TlScCdF6 (P312)

This crystal was modelled from CsScCdCl6 (P312) by replacing Cl by F, then replacing Cs by Tl.

How was it computed?
Our DFT code relaxed the cell in HSE06, with our DFT code's soft PAW datasets, plane waves to 420 eV, Gaussian smearing of 0.02 eV. A copy was also relaxed with r2SCAN (our DFT code) and r2SCAN+SOC (our DFT code).

Computing times, on virtual CPUs of a shared AMD EPYC server
Method | k-points | One run
HSE06 (our DFT code) | 5×5×4 | 60 s on 2 CPUs
r2SCAN (our DFT code) | 5×5×4 | 36 s on 1 CPU
r2SCAN+SOC (our DFT code) | 5×5×4 | 78 s on 1 CPU
mBEEF (VASP) | 5×5×4 | not given
r2SCANh (our DFT code) | 3×3×3 | 56 s on 1 CPU
HSE06+BSE (VASP) | 4×4×3 | not given
One run is the wall time to compute the 9-atom cell from scratch, at fixed geometry with those k-points, plus any analysis of its bands, orbitals and charges, which differs between methods. Semilocal runs correct the energies, forces and stresses of r2SCANh (our DFT code) for a coarse k-mesh, and a single run's time leaves them out. The time of a method with +BSE in its name includes its semilocal bands and screening, but not the run whose gap it borrows.

What does the calculation predict?
Property | Method and value
Band gap (eV) | HSE06 gives 5.91, r2SCAN gives 4.80, r2SCAN+SOC gives 4.69
Formation energy (eV/atom) | HSE06 gives −3.038, r2SCAN gives −3.117, r2SCAN+SOC gives −3.093
Volume per atom (Å³) | HSE06 gives 19.22, r2SCAN gives 18.39, r2SCAN+SOC gives 18.35
Harmonic-mean electron mass (m_e) | r2SCAN gives 0.700, r2SCAN+SOC gives 0.712

In HSE06 the gap is indirect. LDA in the program Quantum ESPRESSO disagrees on the volume per atom, giving 16.87 Å³. Local-orbital optB88-vdW in the program SIESTA has no result, as it relaxes the crystal to another structure. Excitons were added by the Bethe-Salpeter equation (HSE06+BSE, in VASP), on PBEsol bands moved rigidly to the gap of HSE06. In tests, such excitons' binding energies lay up to 35% above those of published calculations. The ions are held still. In a polar crystal their screening weakens the real binding, at times severalfold if it is well under 1 eV. The equation's k-mesh and limited bands can put its refractive index 5% off, or 10% near the absorption edge. HSE06's gap is often 1 to 3 eV too narrow in a wide-gap crystal, and about 1 eV in a thin film, which puts the excitons too low by as much, and an index up to 15% too high. In HSE06+BSE, the lowest direct exciton's binding energy is 1.34 eV and the mean refractive index at 589 nm is 1.72. The binding energy counts from the smallest direct gap, and that exciton is dark or weak.

What is known of its stability?
At 0 K, HSE06 finds no imaginary vibration at the zone centre.

Where are the atoms?
The crystal is trigonal (P312). Its primitive cell in extended XYZ format, in Å:
9
Lattice="5.8288 0 0 -2.9144 5.0479 0 0 0 5.8792" pbc="T T T"
F 2.227 0.139 4.059
F 4.595 1.859 4.059
F 1.921 3.05 4.059
F 3.908 3.05 1.821
F 3.602 0.139 1.821
F 1.233 1.859 1.821
Sc 2.914 1.683 2.94
Cd 0 3.365 2.94
Tl 0 0 0